Relaxed structures: Pb2Cd6Se4Te3S

In Pb2Cd6Se4Te3S, every Cd atom was replaced by Mg, Zn or Hg. Each began in the structure of Pb2Cd6Se4Te3S, and the atoms and the lattice relaxed within its symmetry.

Pb2Mg6Se4Te3S (Fmm2), unstable to distortion according to a learned potential, relaxed in PBEsol (VASP):
{"group": "Fmm2", "cell": {"a": 8.712, "b": 8.865, "c": 25.612}, "sites": [["Mg", "8c", 0, 0.2351, 0.9466], ["Mg", "8c", 0, 0.2477, 0.1848], ["Mg", "8d", 0.2485, 0, 0.5543], ["Pb", "8d", 0.2131, 0, 0.8125], ["S", "4a", 0, 0, 0.9], ["Se", "8b", 0.25, 0.25, 0.0009], ["Se", "8b", 0.25, 0.25, 0.24], ["Te", "4a", 0, 0, 0.1197], ["Te", "4a", 0, 0, 0.3809], ["Te", "4a", 0, 0, 0.6212]]}

Pb2Mg6Se4Te3S (Fmm2), unstable to distortion according to a learned potential, relaxed in r2SCAN (VASP):
{"group": "Fmm2", "cell": {"a": 8.739, "b": 8.862, "c": 25.814}, "sites": [["Mg", "8c", 0, 0.2344, 0.9473], ["Mg", "8c", 0, 0.2478, 0.1844], ["Mg", "8d", 0.2486, 0, 0.5545], ["Pb", "8d", 0.2129, 0, 0.8125], ["S", "4a", 0, 0, 0.9011], ["Se", "8b", 0.25, 0.25, 0.0012], ["Se", "8b", 0.25, 0.25, 0.239], ["Te", "4a", 0, 0, 0.1195], ["Te", "4a", 0, 0, 0.381], ["Te", "4a", 0, 0, 0.6208]]}

Pb2Zn6Se4Te3S (Fmm2), unstable to distortion according to a learned potential, relaxed in PBEsol (VASP):
{"group": "Fmm2", "cell": {"a": 8.276, "b": 8.373, "c": 25.165}, "sites": [["Pb", "8d", 0.2071, 0, 0.8117], ["S", "4a", 0, 0, 0.9054], ["Se", "8b", 0.25, 0.25, 0.0035], ["Se", "8b", 0.25, 0.25, 0.2336], ["Te", "4a", 0, 0, 0.119], ["Te", "4a", 0, 0, 0.3859], ["Te", "4a", 0, 0, 0.6188], ["Zn", "8c", 0, 0.2359, 0.9501], ["Zn", "8c", 0, 0.2499, 0.1803], ["Zn", "8d", 0.2498, 0, 0.0562]]}

Pb2Zn6Se4Te3S (Fmm2), unstable to distortion according to a learned potential, relaxed in r2SCAN (VASP):
{"group": "Fmm2", "cell": {"a": 8.343, "b": 8.427, "c": 25.343}, "sites": [["Pb", "8d", 0.2084, 0, 0.8116], ["S", "4a", 0, 0, 0.9056], ["Se", "8b", 0.25, 0.25, 0.0036], ["Se", "8b", 0.25, 0.25, 0.2334], ["Te", "4a", 0, 0, 0.1188], ["Te", "4a", 0, 0, 0.3856], ["Te", "4a", 0, 0, 0.6188], ["Zn", "8c", 0, 0.2342, 0.9505], ["Zn", "8c", 0, 0.2495, 0.1802], ["Zn", "8d", 0.2498, 0, 0.5563]]}

Pb2Hg6Se4Te3S (Fmm2), unstable to distortion according to a learned potential, relaxed in PBEsol (VASP):
{"group": "Fmm2", "cell": {"a": 8.948, "b": 9.036, "c": 25.96}, "sites": [["Hg", "8c", 0, 0.2414, 0.9437], ["Hg", "8c", 0, 0.2486, 0.1851], ["Hg", "8d", 0.2487, 0, 0.5567], ["Pb", "8d", 0.218, 0, 0.8126], ["S", "4a", 0, 0, 0.8942], ["Se", "8b", 0.25, 0.25, 0.0007], ["Se", "8b", 0.25, 0.25, 0.2423], ["Te", "4a", 0, 0, 0.1211], ["Te", "4a", 0, 0, 0.3805], ["Te", "4a", 0, 0, 0.6219]]}

Pb2Hg6Se4Te3S (Fmm2), unstable to distortion according to a learned potential, relaxed in r2SCAN (VASP):
{"group": "Fmm2", "cell": {"a": 9.037, "b": 9.112, "c": 26.175}, "sites": [["Hg", "8c", 0, 0.2408, 0.9439], ["Hg", "8c", 0, 0.248, 0.1849], ["Hg", "8d", 0.2481, 0, 0.5567], ["Pb", "8d", 0.2187, 0, 0.8126], ["S", "4a", 0, 0, 0.8942], ["Se", "8b", 0.25, 0.25, 0.0007], ["Se", "8b", 0.25, 0.25, 0.2424], ["Te", "4a", 0, 0, 0.1209], ["Te", "4a", 0, 0, 0.3803], ["Te", "4a", 0, 0, 0.622]]}

Pb2Hg6Se4Te3S (Fmm2), held on the lattice of Pb2Cd6Se4Te3S, relaxed in HSE06 (VASP):
{"group": "Fmm2", "cell": {"a": 8.978, "b": 9.061, "c": 26.199}, "sites": [["Hg", "8c", 0, 0.2394, 0.944], ["Hg", "8c", 0, 0.248, 0.1848], ["Hg", "8d", 0.248, 0, 0.5569], ["Pb", "8d", 0.2207, 0, 0.8125], ["S", "4a", 0, 0, 0.8936], ["Se", "8b", 0.25, 0.25, 0.0009], ["Se", "8b", 0.25, 0.25, 0.2422], ["Te", "4a", 0, 0, 0.1209], ["Te", "4a", 0, 0, 0.381], ["Te", "4a", 0, 0, 0.622]]}

Pb2Hg6Se4Te3S (Fmm2), held on the lattice of Pb2Cd6Se4Te3S, relaxed in PBEsol (VASP):
{"group": "Fmm2", "cell": {"a": 8.869, "b": 8.975, "c": 25.96}, "sites": [["Hg", "8c", 0, 0.244, 0.9434], ["Hg", "8c", 0, 0.2493, 0.1853], ["Hg", "8d", 0.2497, 0, 0.5566], ["Pb", "8d", 0.2143, 0, 0.8125], ["S", "4a", 0, 0, 0.8953], ["Se", "8b", 0.25, 0.25, 0.0007], ["Se", "8b", 0.25, 0.25, 0.2426], ["Te", "4a", 0, 0, 0.1216], ["Te", "4a", 0, 0, 0.3791], ["Te", "4a", 0, 0, 0.6218]]}

Pb2Hg6Se4Te3S (Fmm2), held on the lattice of Pb2Cd6Se4Te3S, relaxed in r2SCAN (VASP):
{"group": "Fmm2", "cell": {"a": 8.956, "b": 9.049, "c": 26.198}, "sites": [["Hg", "8c", 0, 0.2429, 0.9437], ["Hg", "8c", 0, 0.2487, 0.1851], ["Hg", "8d", 0.2491, 0, 0.5566], ["Pb", "8d", 0.2158, 0, 0.8125], ["S", "4a", 0, 0, 0.8951], ["Se", "8b", 0.25, 0.25, 0.0007], ["Se", "8b", 0.25, 0.25, 0.2427], ["Te", "4a", 0, 0, 0.1213], ["Te", "4a", 0, 0, 0.3793], ["Te", "4a", 0, 0, 0.6219]]}
